Crystal record: Li2Co12As3P4 (P-6)

The starting structure is that of Li2Co12P7 (P-6), with the P on one of its sites replaced by As.

VASP relaxed the atoms and the lattice in PBE, with PBE PAW potentials (Li_sv, P, Co, As), a 520 eV cutoff, Gaussian smearing of 0.1 eV and 4×4×8 k-points along the computed cell's own vectors. The spins are collinear and spin–orbit coupling is left out, so no moment has an orbital part. An atom's moment is the part within a sphere round it, so the atoms' moments needn't add up to the cell's. In a test, such moments on V to Ni lay typically 0.2 to 0.4 μB from measured ordered moments.

Computing times, on virtual CPUs of a shared Intel Xeon server
Method | k-points | Work | Runs | Total CPU time
PBE (VASP) | 4×4×8 | 1 cell of 21 atoms, relaxed | 3 | 3.5 h
A total includes any relaxation, mostly from another method's geometry, and further runs for band edges, spin states, other properties or references, whose cells and meshes can differ.

The PBE formation energy is against the pure elements, each relaxed by the same method, and has no fitted corrections. In a test on known compounds, such values lay typically 0.05 eV per atom from measured enthalpies, and over 0.18 in one case of ten. It doesn't show whether the crystal is stable against other compounds.

The crystal is hexagonal (P-6). Its 21-atom cell in extended XYZ format, in Å:
21
Lattice="9.0655 0 0 -4.5327 7.8509 0 0 0 3.5169" pbc="T T T"
Li 0 0 0
Li 0 5.234 1.758
P 7.684 1.666 1.758
P 2.133 0.363 1.758
P 3.78 5.822 1.758
P 4.533 2.617 0
Co -1.52 7.12 0
Co 2.393 5.607 0
Co -0.873 2.975 0
Co 6.313 1.393 0
Co 2.582 1.687 0
Co 4.703 4.771 0
Co 2.317 7.467 1.758
Co 0.775 2.11 1.758
Co -3.093 6.124 1.758
Co 4.34 0.967 1.758
Co 3.2 3.608 1.758
Co 6.057 3.275 1.758
As 0.752 7.2 0
As 1.327 3.599 0
As -2.079 4.902 0

Spin moments in μB, in the same order of atoms:
PBE: 0.00 0.00 −0.01 −0.01 −0.01 −0.02 0.25 0.25 0.25 0.27 0.27 0.27 0.05 0.05 0.05 0.75 0.75 0.75 0.00 0.00 0.00

Property | Method and value
Net spin moment of the 21-atom cell | PBE gives 3.75 μB
Formation energy | PBE gives −0.505 eV/atom
Volume | PBE gives 11.92 Å³ per atom

In PBE the state given has parallel spins, and no gap or one of under 0.1 eV. Its spins started with sizes of 2.5 μB on Co. The crystal was first relaxed from a start with parallel spins, and one other pattern of signs was then tried at that geometry. That ended with much the same moments as the first. An order that wasn't tried may lie lower. The relaxation kept the symmetry of the atoms and their starting spins. Any distortions of under 0.02 Å were then averaged out.